Crystal record: LiCaAgAl (F-43m)

The starting structure is that of LiCa2Ga (Fm-3m), with half of the Ca replaced by Ag and Ga replaced by Al in one ordered arrangement.

Structure relaxed by PBEsol in the program VASP. Also run on that structure: r2SCAN (GPAW). Relaxed separately: the machine-learned potential PET-OMAD-S and PBE (GPAW).

Computing times, on virtual CPUs of a shared server
Method | k-points | One run
PBEsol (VASP) | 9×9×9 | not given
PBE (GPAW) | 9×9×9 | 53 s on 2 CPUs
r2SCAN (GPAW) | 9×9×9 | 69 s on 2 CPUs
PET-OMAD-S | n/a | under 1 s on 1 CPU
One run is the wall time to compute the 4-atom cell from scratch, at fixed geometry with those k-points, plus any analysis of its bands, orbitals and charges, which differs between methods.

A machine-learned potential finds that this structure, once disturbed, distorts and gains at least 72 meV per atom. The density of states is a broadened average over interpolated bands, and can be 20% or more from the value at the Fermi level itself. The Fermi velocity is from interpolated bands, which at times puts it 10 to 20% too low.

Property | Method and value
Formation energy (eV/atom) | PBEsol gives −0.164, PET-OMAD-S gives −0.163, PBE gives −0.165
Volume per atom (Å³) | PBEsol gives 19.28, PET-OMAD-S gives 19.33, PBE gives 20.28
Bulk modulus (GPa) | PET-OMAD-S gives 46
Density of states at E_F (states/eV per atom) | PBEsol gives 0.56, r2SCAN gives 0.51, PBE gives 0.57
Shear modulus (GPa) | PET-OMAD-S gives 11
Debye temperature from elasticity (K) | PET-OMAD-S gives 213
Highest phonon at Γ (cm⁻¹) | PBEsol gives 313, PET-OMAD-S gives 312
Mean Fermi velocity (10⁵ m/s) | PBEsol gives 4.6, r2SCAN gives 5.1, PBE gives 4.7

It has no band gap in PBEsol, and the states at the Fermi level are mainly Ca d, Ag p and Al p.

At 0 K, PBEsol finds no imaginary vibration at the zone centre, though PET-OMAD-S finds it unstable, with imaginary vibration in a supercell of 32 atoms (down to 52i cm⁻¹).

The crystal is cubic (F-43m). Its primitive cell in fractional coordinates:
a, b, c = 4.778, 4.778, 4.778 Å; α, β, γ = 60°, 60°, 60°
Li 0 0 0
Al 0.5 0.5 0.5
Ca 0.25 0.25 0.25
Ag 0.75 0.75 0.75